Relaxed structures: La2Ni2In

Films of La2Ni2In with (101) faces were cut to different thicknesses. Each has the bulk's composition, and bare surfaces. Indices refer to the conventional cell of the ordered crystal (P4/mbm). The in-plane lattice was held at the bulk's, and all atoms relaxed.

La2Ni2In (P4/mbm), relaxed in PBE (VASP):
{"group": "P4/mbm", "cell": {"a": 7.669, "c": 3.882}, "sites": [["In", "2a", 0, 0, 0], ["La", "4h", 0.1765, 0.6765, 0.5], ["Ni", "4g", 0.1192, 0.3808, 0]]}

The (101) surface of La2Ni2In (P4/mbm), 3.5 Å film, relaxed in PBE (VASP):
10
Lattice="7.6694 0 0 0 8.5958 0 0 0 15.954" pbc="T T F"
La 6.928 0.705 6.449
In 3.697 1.521 7.318
La 4.962 4.995 7.464
Ni 5.152 7.777 7.695
Ni 6.105 2.555 7.989
Ni 2.27 5.957 7.965
Ni 1.317 0.735 8.259
La 1.127 3.516 8.491
In 7.531 6.99 8.636
La 3.094 7.806 9.505

The (101) surface of La2Ni2In (P4/mbm), 5.2 Å film, relaxed in PBE (VASP):
15
Lattice="7.6694 0 0 0 8.5958 0 0 0 17.6857" pbc="T T F"
La 6.173 0.607 6.815
La 1.322 3.528 7.446
La 5.331 4.678 7.476
In 0.488 6.78 7.462
Ni 2.922 6.001 7.995
Ni 4.497 7.846 8.23
Ni 0.728 0.655 8.687
In 3.835 1.669 8.843
Ni 6.941 2.682 8.999
Ni 3.172 4.087 9.456
Ni 4.748 5.932 9.691
In 7.181 5.153 10.224
La 2.339 7.255 10.21
La 6.347 8.405 10.24
La 1.497 2.731 10.871

The (101) surface of La2Ni2In (P4/mbm), 6.9 Å film, relaxed in PBE (VASP):
20
Lattice="7.6694 0 0 0 8.5958 0 0 0 19.4173" pbc="T T F"
La 6.269 1.17 6.678
Ni 2.817 6.27 7.074
In 0.158 6.913 7.154
Ni 4.764 7.746 7.577
La 1.452 3.788 7.836
Ni 0.879 0.895 8.306
La 5.15 4.796 8.295
In 3.813 1.63 8.784
Ni 6.721 2.48 9.108
La 2.491 7.211 9.502
La 6.326 8.143 9.915
Ni 2.886 4.278 10.309
In 7.647 5.129 10.633
La 1.315 1.963 11.122
Ni 4.714 5.864 11.111
La 5.287 2.971 11.581
Ni 0.93 7.608 11.84
Ni 6.651 0.488 12.343
In 3.992 8.441 12.263
La 2.434 5.589 12.739
